Relaxed structures: CuInPI

Films of CuInPI with (11-20) faces were cut to different thicknesses. Each has the bulk's composition, and bare surfaces. Indices refer to the conventional cell of the ordered crystal (R3m). The in-plane lattice was held at the bulk's, and all atoms relaxed.

CuInPI (R3m), relaxed in LDA:
{"group": "R3m", "cell": {"a": 4.132, "c": 20.591}, "sites": [["Cu", "3a", 0, 0, 0.4865], ["I", "3a", 0, 0, 0.8698], ["In", "3a", 0, 0, 0.0134], ["P", "3a", 0, 0, 0.3803]]}

The (11-20) surface of CuInPI (R3m), 6.2 Å film, relaxed in LDA:
12
Lattice="7.2664 0 0 -2.3495 6.76 0 0 0 17.1319" pbc="T T F"
P -1.252 6.1 6.212
I 3.795 2.316 6.469
In -0.992 3.79 6.922
Cu 0.641 6.667 7.139
P 0.375 2.495 8.566
Cu 2.482 3.107 8.566
I 2.514 5.714 8.566
In -1.886 6.711 8.566
Cu 0.641 6.667 9.993
In -0.992 3.79 10.21
I 3.795 2.316 10.663
P -1.252 6.1 10.92

The (11-20) surface of CuInPI (R3m), 10.3 Å film, relaxed in LDA:
20
Lattice="7.2664 0 0 -2.3495 6.76 0 0 0 21.2638" pbc="T T F"
P -1.27 6.067 6.177
I 3.711 2.37 6.481
In -1.079 3.815 7.043
Cu 0.614 6.707 7.035
In 0.349 0.01 8.46
Cu 2.387 3.224 8.522
P 0.319 2.515 8.58
I 2.425 5.812 8.582
I 3.703 2.428 10.632
In -0.76 3.45 10.632
P -1.068 5.927 10.632
Cu 1.022 6.586 10.632
P 0.319 2.515 12.684
Cu 2.387 3.224 12.742
I 2.425 5.812 12.682
In 0.349 0.01 12.804
In -1.079 3.815 14.221
Cu 0.614 6.707 14.228
I 3.711 2.37 14.783
P -1.27 6.067 15.087

The (11-20) surface of CuInPI (R3m), 14.5 Å film, relaxed in LDA:
28
Lattice="7.2664 0 0 -2.3495 6.76 0 0 0 25.3957" pbc="T T F"
P -1.273 6.073 6.164
I 3.681 2.391 6.49
In -1.097 3.826 7.048
Cu 0.607 6.721 7.027
In 0.342 0.031 8.441
Cu 2.342 3.245 8.519
P 0.277 2.53 8.607
I 2.419 5.829 8.579
I 3.656 2.45 10.636
P -1.057 5.93 10.601
Cu 1.022 6.615 10.621
In -0.822 3.454 10.662
In 0.272 0.041 12.698
P 0.239 2.53 12.698
Cu 2.304 3.246 12.698
I 2.392 5.844 12.698
In -0.822 3.454 14.734
I 3.656 2.45 14.76
P -1.057 5.93 14.794
Cu 1.022 6.615 14.774
P 0.277 2.53 16.789
I 2.419 5.829 16.817
Cu 2.342 3.245 16.877
In 0.342 0.031 16.955
In -1.097 3.826 18.348
Cu 0.607 6.721 18.369
I 3.681 2.391 18.905
P -1.273 6.073 19.232

The (11-20) surface of CuInPI (R3m), 18.6 Å film, relaxed in LDA:
36
Lattice="7.2664 0 0 -2.3495 6.76 0 0 0 29.5277" pbc="T T F"
P -1.282 6.077 6.159
I 3.666 2.398 6.496
Cu 0.597 6.724 7.024
In -1.11 3.832 7.051
In 0.335 0.039 8.434
Cu 2.326 3.253 8.524
P 0.261 2.536 8.614
I 2.411 5.837 8.576
I 3.637 2.46 10.642
P -1.059 5.936 10.591
Cu 1.019 6.624 10.62
In -0.837 3.458 10.672
In 0.277 0.057 12.682
P 0.206 2.542 12.72
Cu 2.27 3.261 12.693
I 2.398 5.855 12.694
I 3.622 2.47 14.764
In -0.867 3.455 14.764
P -1.031 5.93 14.764
Cu 1.038 6.64 14.764
In 0.277 0.057 16.845
P 0.206 2.542 16.808
Cu 2.27 3.261 16.835
I 2.398 5.855 16.834
I 3.637 2.46 18.886
In -0.837 3.458 18.856
P -1.059 5.936 18.936
Cu 1.019 6.624 18.908
P 0.261 2.536 20.914
Cu 2.326 3.253 21.004
I 2.411 5.837 20.952
In 0.335 0.039 21.093
In -1.11 3.832 22.476
Cu 0.597 6.724 22.503
I 3.666 2.398 23.031
P -1.282 6.077 23.368
